Relaxed structures: SrSc2HfGe2

One point defect at a time was put into SrSc2HfGe2: Ge vacancy (9-fold site); Sc-on-Sr antisite. The perfect cell has 30 atoms. Its lattice was held, and the atoms relaxed.

A neutral Ge vacancy (9-fold site) in SrSc2HfGe2 (I4mm), 30-atom cell, relaxed in PBE (VASP):
{"group": "I4", "cell": {"a": 9.451, "c": 16.046}, "sites": [["Ge", "2a", 0, 0, 0.8962], ["Ge", "8c", 0.099, 0.298, 0.4185], ["Ge", "8c", 0.1054, 0.2927, 0.1696], ["Hf", "2a", 0, 0, 0.1478], ["Hf", "8c", 0.1103, 0.3353, 0.6414], ["Sc", "4b", 0, 0.5, 0.2977], ["Sc", "8c", 0.0979, 0.8005, 0.3011], ["Sc", "8c", 0.1027, 0.8006, 0.7824], ["Sr", "2a", 0, 0, 0.5167], ["Sr", "8c", 0.098, 0.2917, 0.9798]]}

A neutral Sc-on-Sr antisite in SrSc2HfGe2 (I4mm), 30-atom cell, relaxed in PBE (VASP):
{"group": "I4", "cell": {"a": 9.451, "c": 16.046}, "sites": [["Ge", "2a", 0, 0, 0.6541], ["Ge", "2a", 0, 0, 0.9022], ["Ge", "8c", 0.0896, 0.2876, 0.4284], ["Ge", "8c", 0.0938, 0.2992, 0.1748], ["Hf", "2a", 0, 0, 0.1494], ["Hf", "8c", 0.0985, 0.2967, 0.6348], ["Sc", "2a", 0, 0, 0.4754], ["Sc", "4b", 0, 0.5, 0.2996], ["Sc", "8c", 0.0981, 0.8036, 0.7832], ["Sc", "8c", 0.102, 0.8021, 0.3004], ["Sr", "8c", 0.0936, 0.2915, 0.9833]]}
